Relaxed structures: In2SnS5

In In2SnS5, every Sn atom was replaced by Ge or Pb. Each began in the structure of In2SnS5, and the atoms and the lattice relaxed within its symmetry.

In2SnS5 (P1), relaxed in PBEsol (GPAW):
8
Lattice="6.2933 -0.0283 0.0015 2.0449 5.9898 -0.0714 2.15 1.7418 6.0278" pbc="T T T"
In 0.026 0.022 0.014
S 4.515 1.364 0.829
S 3.755 5.614 1.7
S 6.484 4.705 2.999
Sn 2.5 4.609 3.454
S 3.481 2.366 3.964
In 5.389 3.807 4.989
S 3.457 5.364 5.612

In2SnS5 (P1), relaxed in r2SCAN (VASP):
8
Lattice="6.3656 0.0333 0.05 2.1269 6.084 -0.0333 2.2385 1.8084 6.1696" pbc="T T T"
In 6.353 0.068 0.077
S 4.6 1.507 0.877
S 3.804 5.624 1.722
S 6.676 4.736 3.163
Sn 2.619 4.687 3.553
S 3.621 2.484 4.165
In 5.523 3.956 5.182
S 3.576 5.553 5.673

In2GeS5 (P1), relaxed in PBEsol (GPAW):
8
Lattice="6.1657 -0.1347 -0.1003 1.9006 5.9875 -0.0785 1.9767 1.7417 5.8205" pbc="T T T"
In 6.153 -0.108 -0.082
S 4.348 1.219 0.79
S 3.538 5.476 1.711
S 6.379 4.683 2.815
Ge 2.345 4.597 3.35
S 3.173 2.461 3.725
In 5.164 3.813 4.736
S 3.201 5.332 5.346

In2GeS5 (P1), relaxed in r2SCAN (VASP):
8
Lattice="6.243 -0.1094 -0.0887 1.9509 6.0658 -0.0524 2.0221 1.7933 5.9136" pbc="T T T"
In 6.2 -0.078 -0.063
S 4.433 1.3 0.799
S 3.549 5.488 1.735
S 6.529 4.721 2.924
Ge 2.409 4.661 3.418
S 3.249 2.553 3.851
In 5.255 3.919 4.85
S 3.28 5.469 5.374

In2PbS5 (P1), held on the lattice of In2SnS5, relaxed in HSE06 (VASP):
8
Lattice="6.3819 0.0127 0.016 2.112 6.1778 0.0028 2.2047 1.8795 6.2087" pbc="T T T"
S 4.644 1.42 0.806
S 3.819 5.821 1.764
S 6.536 4.868 3.188
Pb 8.918 4.852 3.619
S 3.607 2.557 4.2
In 5.479 4.009 5.221
S 3.606 5.649 5.8
In 4.345 8.04 6.196

In2PbS5 (P1), held on the lattice of In2SnS5, relaxed in PBEsol (GPAW):
8
Lattice="6.2926 -0.0283 0.0012 2.0446 5.9882 -0.0727 2.1494 1.7402 6.0271" pbc="T T T"
S 4.558 1.313 0.763
S 3.831 5.777 1.742
S 6.317 4.778 2.957
Pb 8.723 4.616 3.461
S 3.51 2.298 3.935
In 5.359 3.757 4.965
S 3.494 5.313 5.741
In 4.299 7.688 5.944

In2PbS5 (P1), held on the lattice of In2SnS5, relaxed in r2SCAN (VASP):
8
Lattice="6.366 0.0323 0.0494 2.126 6.0834 -0.0337 2.2377 1.8078 6.1684" pbc="T T T"
S 4.647 1.478 0.826
S 3.869 5.799 1.745
S 6.531 4.759 3.123
Pb 8.928 4.758 3.596
S 3.651 2.414 4.14
In 5.492 3.899 5.175
S 3.603 5.509 5.802
In 4.409 7.882 6.13
